Relaxed structures: CS2

Biaxial strain was applied to CS2 in the (001) plane. Positive strain is tensile. The atoms and the rest of the lattice relaxed, so that the only stress is the imposed one.

CS2 (P42/mnm), relaxed in vdW-DF (SIESTA):
{"group": "P4_2/mnm", "cell": {"a": 5.236, "c": 5.943}, "sites": [["C", "2b", 0, 0, 0.5], ["S", "4g", 0.2145, 0.2145, 0.5]]}

CS2 (P42/mnm), +0.75% biaxial strain in the (001) plane, relaxed in HSE06+D3 (VASP):
{"group": "P4_2/mnm", "cell": {"a": 5.481, "c": 6.232}, "sites": [["C", "2b", 0, 0, 0.5], ["S", "4g", 0.1989, 0.1989, 0.5]]}

CS2 (P42/mnm), +0.75% biaxial strain in the (001) plane, relaxed in rVV10 (VASP):
{"group": "P4_2/mnm", "cell": {"a": 5.195, "c": 5.72}, "sites": [["C", "2b", 0, 0, 0.5], ["S", "4g", 0.2124, 0.2124, 0.5]]}

CS2 (P42/mnm), +0.75% biaxial strain in the (001) plane, relaxed in r2SCAN+D3(BJ) (our DFT code):
{"group": "P4_2/mnm", "cell": {"a": 5.31, "c": 5.765}, "sites": [["C", "2b", 0, 0, 0.5], ["S", "4g", 0.2065, 0.2065, 0.5]]}

CS2 (P42/mnm), +0.75% biaxial strain in the (001) plane, relaxed in LDA (Quantum ESPRESSO):
{"group": "P4_2/mnm", "cell": {"a": 5.048, "c": 5.392}, "sites": [["C", "2b", 0, 0, 0.5], ["S", "4g", 0.217, 0.217, 0.5]]}

CS2 (P42/mnm), +0.75% biaxial strain in the (001) plane, relaxed in r2SCAN+rVV10 (VASP):
{"group": "P4_2/mnm", "cell": {"a": 5.25, "c": 5.727}, "sites": [["C", "2b", 0, 0, 0.5], ["S", "4g", 0.2084, 0.2084, 0.5]]}

CS2 (P42/mnm), +0.75% biaxial strain in the (001) plane, relaxed in vdW-DF (SIESTA):
{"group": "P4_2/mnm", "cell": {"a": 5.276, "c": 5.888}, "sites": [["C", "2b", 0, 0, 0.5], ["S", "4g", 0.2128, 0.2128, 0.5]]}

CS2 (P42/mnm), +1.5% biaxial strain in the (001) plane, relaxed in HSE06+D3 (VASP):
{"group": "P4_2/mnm", "cell": {"a": 5.522, "c": 6.2}, "sites": [["C", "2b", 0, 0, 0.5], ["S", "4g", 0.1974, 0.1974, 0.5]]}

CS2 (P42/mnm), +1.5% biaxial strain in the (001) plane, relaxed in rVV10 (VASP):
{"group": "P4_2/mnm", "cell": {"a": 5.234, "c": 5.668}, "sites": [["C", "2b", 0, 0, 0.5], ["S", "4g", 0.2108, 0.2108, 0.5]]}

CS2 (P42/mnm), +1.5% biaxial strain in the (001) plane, relaxed in r2SCAN+D3(BJ) (our DFT code):
{"group": "P4_2/mnm", "cell": {"a": 5.35, "c": 5.711}, "sites": [["C", "2b", 0, 0, 0.5], ["S", "4g", 0.205, 0.205, 0.5]]}

CS2 (P42/mnm), +1.5% biaxial strain in the (001) plane, relaxed in LDA (Quantum ESPRESSO):
{"group": "P4_2/mnm", "cell": {"a": 5.086, "c": 5.34}, "sites": [["C", "2b", 0, 0, 0.5], ["S", "4g", 0.2155, 0.2155, 0.5]]}

CS2 (P42/mnm), +1.5% biaxial strain in the (001) plane, relaxed in r2SCAN+rVV10 (VASP):
{"group": "P4_2/mnm", "cell": {"a": 5.289, "c": 5.676}, "sites": [["C", "2b", 0, 0, 0.5], ["S", "4g", 0.2069, 0.2069, 0.5]]}

CS2 (P42/mnm), +1.5% biaxial strain in the (001) plane, relaxed in vdW-DF (SIESTA):
{"group": "P4_2/mnm", "cell": {"a": 5.315, "c": 5.829}, "sites": [["C", "2b", 0, 0, 0.5], ["S", "4g", 0.2113, 0.2113, 0.5]]}

CS2 (P42/mnm), +2.25% biaxial strain in the (001) plane, relaxed in HSE06+D3 (VASP):
{"group": "P4_2/mnm", "cell": {"a": 5.563, "c": 6.138}, "sites": [["C", "2b", 0, 0, 0.5], ["S", "4g", 0.196, 0.196, 0.5]]}

CS2 (P42/mnm), +2.25% biaxial strain in the (001) plane, relaxed in rVV10 (VASP):
{"group": "P4_2/mnm", "cell": {"a": 5.272, "c": 5.613}, "sites": [["C", "2b", 0, 0, 0.5], ["S", "4g", 0.2093, 0.2093, 0.5]]}

CS2 (P42/mnm), +2.25% biaxial strain in the (001) plane, relaxed in r2SCAN+D3(BJ) (our DFT code):
{"group": "P4_2/mnm", "cell": {"a": 5.389, "c": 5.656}, "sites": [["C", "2b", 0, 0, 0.5], ["S", "4g", 0.2035, 0.2035, 0.5]]}

CS2 (P42/mnm), +2.25% biaxial strain in the (001) plane, relaxed in LDA (Quantum ESPRESSO):
{"group": "P4_2/mnm", "cell": {"a": 5.123, "c": 5.29}, "sites": [["C", "2b", 0, 0, 0.5], ["S", "4g", 0.2139, 0.2139, 0.5]]}

CS2 (P42/mnm), +2.25% biaxial strain in the (001) plane, relaxed in r2SCAN+rVV10 (VASP):
{"group": "P4_2/mnm", "cell": {"a": 5.328, "c": 5.623}, "sites": [["C", "2b", 0, 0, 0.5], ["S", "4g", 0.2054, 0.2054, 0.5]]}

CS2 (P42/mnm), +2.25% biaxial strain in the (001) plane, relaxed in vdW-DF (SIESTA):
{"group": "P4_2/mnm", "cell": {"a": 5.355, "c": 5.77}, "sites": [["C", "2b", 0, 0, 0.5], ["S", "4g", 0.2097, 0.2097, 0.5]]}

CS2 (P42/mnm), +2.25% biaxial strain in the (001) plane, other dimensions held, relaxed in HSE06+D3 (VASP):
{"group": "P4_2/mnm", "cell": {"a": 5.563, "c": 6.288}, "sites": [["C", "2b", 0, 0, 0.5], ["S", "4g", 0.196, 0.196, 0.5]]}

CS2 (P42/mnm), +2.25% biaxial strain in the (001) plane, other dimensions held, relaxed in rVV10 (VASP):
{"group": "P4_2/mnm", "cell": {"a": 5.272, "c": 5.771}, "sites": [["C", "2b", 0, 0, 0.5], ["S", "4g", 0.2093, 0.2093, 0.5]]}

CS2 (P42/mnm), +2.25% biaxial strain in the (001) plane, other dimensions held, relaxed in r2SCAN+D3(BJ) (our DFT code):
{"group": "P4_2/mnm", "cell": {"a": 5.389, "c": 5.814}, "sites": [["C", "2b", 0, 0, 0.5], ["S", "4g", 0.2035, 0.2035, 0.5]]}

CS2 (P42/mnm), +2.25% biaxial strain in the (001) plane, other dimensions held, relaxed in LDA (Quantum ESPRESSO):
{"group": "P4_2/mnm", "cell": {"a": 5.123, "c": 5.442}, "sites": [["C", "2b", 0, 0, 0.5], ["S", "4g", 0.2139, 0.2139, 0.5]]}

CS2 (P42/mnm), +2.25% biaxial strain in the (001) plane, other dimensions held, relaxed in r2SCAN+rVV10 (VASP):
{"group": "P4_2/mnm", "cell": {"a": 5.328, "c": 5.774}, "sites": [["C", "2b", 0, 0, 0.5], ["S", "4g", 0.2054, 0.2054, 0.5]]}

CS2 (P42/mnm), +2.25% biaxial strain in the (001) plane, other dimensions held, relaxed in vdW-DF (SIESTA):
{"group": "P4_2/mnm", "cell": {"a": 5.355, "c": 5.942}, "sites": [["C", "2b", 0, 0, 0.5], ["S", "4g", 0.2098, 0.2098, 0.5]]}
